RuAu (P-6m2)

This crystal was built from RuCu (P-6m2; itself made from Cu by substitution) by replacing Cu by Au.

Method
The geometry is from PBEsol (our DFT code, 420 eV cutoff) under symmetry constraints. Values from the machine-learned potential PET-MAD-S 1.6 follow a separate relaxation.

Computing times, on virtual CPUs of a shared Intel Xeon (Granite Rapids) server
Method | k-points | One run
PBEsol (our DFT code) | 15×15×8 | 21 s on 1 CPU
r2SCAN (our DFT code) | 15×15×8 | 24 s on 1 CPU
PET-MAD-S 1.6 | n/a | 1 s on 1 CPU
One run is the wall time to compute the 2-atom cell from scratch, at fixed geometry with those k-points, plus any analysis of its bands, orbitals and charges, which differs between methods.

The plasma energy is the unscreened one, from the bands' slopes on the Fermi surface, which was sampled on a fine grid of its own, and not on the k-mesh. It is not the plasmon's energy, which is shifted by transitions between bands. Among metals that have been measured, Drude fits to optical data mostly come within 10% of such values for simple and noble metals. They are up to about 40% lower for transition metals and their compounds, and lower still for strongly correlated ones. The mean over directions is a root mean square. Spin-orbit coupling can matter with Au: in tests on metals with 5d elements, it lowered the plasma energy by 5% typically and 17% at most. The product ρλ of resistivity and mean free path follows from the Fermi surface alone, which was sampled on a fine grid of its own, and not on the k-mesh. It assumes one mean free path λ for all electrons, and gives neither ρ nor λ by itself. The smaller it is, the less resistivity a thin film's or wire's surfaces add. As a guide to real films it is rough: among metals that have been measured, fits to resistivity against thickness match it for some, and are larger for most, at times tenfold. The mean over directions is a harmonic one. Spin-orbit coupling can matter with Au: in tests on W and Pt, it raised ρλ by 10 to 25%.

Structure
data_RuAu
_symmetry_space_group_name_H-M 'P-6m2'
_symmetry_Int_Tables_number 187
_cell_length_a 2.761
_cell_length_b 2.761
_cell_length_c 4.597
_cell_angle_alpha 90
_cell_angle_beta 90
_cell_angle_gamma 120
loop_
_atom_site_label
_atom_site_fract_x
_atom_site_fract_y
_atom_site_fract_z
Au1 0.6667 0.3333 0
Ru1 0 0 0.5

Properties
Property | PBEsol | PET-MAD-S 1.6
Formation energy (eV/atom) | 0.515 | 0.497
Volume per atom (Å³) | 15.17 | 15.40
Drude plasma energy (mean over directions), in eV | 6.48 | n/a
Resistivity times mean free path, ρλ (mean over directions), in 10⁻¹⁶ Ω m² | 5.45 | n/a

It has no band gap in PBEsol, and the states at the Fermi level are mainly Ru d.

Experiment
A sample of this composition has been made, with a cell that fits P63/mmc (Zhang et al., 2019).

Stability
At 0 K, PBEsol finds an imaginary vibration in a supercell of 96 atoms, which may only come from too few k-points, though PBEsol in the program VASP finds no imaginary vibration at the zone centre. In PBEsol it is unstable against its elements.